Relaxed structures: Nb2Cr2CN

In Nb2Cr2CN, one Nb atom in 8 (next to 4 C and 1 N) was replaced by Zr, Ta or W. All runs used one cell of 24 atoms, in which the atoms and the lattice relaxed.

Nb2Cr2CN (P4mm), relaxed in r2SCAN (VASP):
{"group": "P4mm", "cell": {"a": 3.048, "c": 7.288}, "sites": [["C", "1a", 0, 0, 0.1425], ["Cr", "1a", 0, 0, 0.4215], ["Cr", "1b", 0.5, 0.5, 0.5805], ["N", "1b", 0.5, 0.5, 0.8555], ["Nb", "1a", 0, 0, 0.8297], ["Nb", "1b", 0.5, 0.5, 0.1703]]}

Zr substituting for Nb (next to 4 C and 1 N) in Nb2Cr2CN (P4mm), 1 in 8, relaxed in r2SCAN (VASP):
{"group": "I4mm", "cell": {"a": 6.138, "c": 14.563}, "sites": [["C", "8c", 0.2459, 0.2459, 0.9283], ["Cr", "2a", 0, 0, 0.2102], ["Cr", "2a", 0, 0, 0.7101], ["Cr", "4b", 0, 0.5, 0.21], ["Cr", "8c", 0.2472, 0.2472, 0.7882], ["N", "2a", 0, 0, 0.0729], ["N", "2a", 0, 0, 0.5745], ["N", "4b", 0, 0.5, 0.0726], ["Nb", "2a", 0, 0, 0.9139], ["Nb", "4b", 0, 0.5, 0.4152], ["Nb", "8c", 0.249, 0.249, 0.0845], ["Zr", "2a", 0, 0, 0.4186]]}

Zr substituting for Nb (next to 4 C and 1 N) in Nb2Cr2CN (P4mm), 1 in 8, relaxed in PBEsol (Quantum ESPRESSO):
{"group": "I4mm", "cell": {"a": 6.115, "c": 14.41}, "sites": [["C", "8c", 0.2462, 0.2462, 0.9276], ["Cr", "2a", 0, 0, 0.2097], ["Cr", "2a", 0, 0, 0.7099], ["Cr", "4b", 0, 0.5, 0.2097], ["Cr", "8c", 0.2474, 0.2474, 0.7888], ["N", "2a", 0, 0, 0.0732], ["N", "2a", 0, 0, 0.5751], ["N", "4b", 0, 0.5, 0.0731], ["Nb", "2a", 0, 0, 0.916], ["Nb", "4b", 0, 0.5, 0.4169], ["Nb", "8c", 0.2492, 0.2492, 0.083], ["Zr", "2a", 0, 0, 0.4193]]}

Ta substituting for Nb (next to 4 C and 1 N) in Nb2Cr2CN (P4mm), 1 in 8, relaxed in r2SCAN (VASP):
{"group": "I4mm", "cell": {"a": 6.094, "c": 14.579}, "sites": [["C", "8c", 0.2495, 0.2495, 0.429], ["Cr", "2a", 0, 0, 0.2104], ["Cr", "2a", 0, 0, 0.709], ["Cr", "4b", 0, 0.5, 0.2096], ["Cr", "8c", 0.2496, 0.2496, 0.7893], ["N", "2a", 0, 0, 0.0727], ["N", "2a", 0, 0, 0.571], ["N", "4b", 0, 0.5, 0.0722], ["Nb", "2a", 0, 0, 0.9144], ["Nb", "4b", 0, 0.5, 0.4147], ["Nb", "8c", 0.2496, 0.2496, 0.0853], ["Ta", "2a", 0, 0, 0.4153]]}

Ta substituting for Nb (next to 4 C and 1 N) in Nb2Cr2CN (P4mm), 1 in 8, relaxed in PBEsol (Quantum ESPRESSO):
{"group": "I4mm", "cell": {"a": 6.071, "c": 14.431}, "sites": [["C", "8c", 0.2496, 0.2496, 0.4284], ["Cr", "2a", 0, 0, 0.2098], ["Cr", "2a", 0, 0, 0.7086], ["Cr", "4b", 0, 0.5, 0.2092], ["Cr", "8c", 0.2496, 0.2496, 0.7898], ["N", "2a", 0, 0, 0.0731], ["N", "2a", 0, 0, 0.5715], ["N", "4b", 0, 0.5, 0.0727], ["Nb", "2a", 0, 0, 0.9161], ["Nb", "4b", 0, 0.5, 0.4163], ["Nb", "8c", 0.2497, 0.2497, 0.0838], ["Ta", "2a", 0, 0, 0.4166]]}

W substituting for Nb (next to 4 C and 1 N) in Nb2Cr2CN (P4mm), 1 in 8, relaxed in r2SCAN (VASP):
{"group": "I4mm", "cell": {"a": 6.063, "c": 14.623}, "sites": [["C", "8c", 0.2464, 0.2464, 0.4296], ["Cr", "2a", 0, 0, 0.2088], ["Cr", "2a", 0, 0, 0.7092], ["Cr", "4b", 0, 0.5, 0.2096], ["Cr", "8c", 0.2483, 0.2483, 0.2903], ["N", "2a", 0, 0, 0.0713], ["N", "2a", 0, 0, 0.5703], ["N", "4b", 0, 0.5, 0.0723], ["Nb", "2a", 0, 0, 0.915], ["Nb", "4b", 0, 0.5, 0.4145], ["Nb", "8c", 0.2493, 0.2493, 0.5861], ["W", "2a", 0, 0, 0.4089]]}

W substituting for Nb (next to 4 C and 1 N) in Nb2Cr2CN (P4mm), 1 in 8, relaxed in PBEsol (Quantum ESPRESSO):
{"group": "I4mm", "cell": {"a": 6.044, "c": 14.462}, "sites": [["C", "8c", 0.2468, 0.2468, 0.4289], ["Cr", "2a", 0, 0, 0.2085], ["Cr", "2a", 0, 0, 0.7083], ["Cr", "4b", 0, 0.5, 0.2091], ["Cr", "8c", 0.2485, 0.2485, 0.2908], ["N", "2a", 0, 0, 0.072], ["N", "2a", 0, 0, 0.5699], ["N", "4b", 0, 0.5, 0.0728], ["Nb", "2a", 0, 0, 0.9166], ["Nb", "4b", 0, 0.5, 0.4165], ["Nb", "8c", 0.2495, 0.2495, 0.5846], ["W", "2a", 0, 0, 0.411]]}
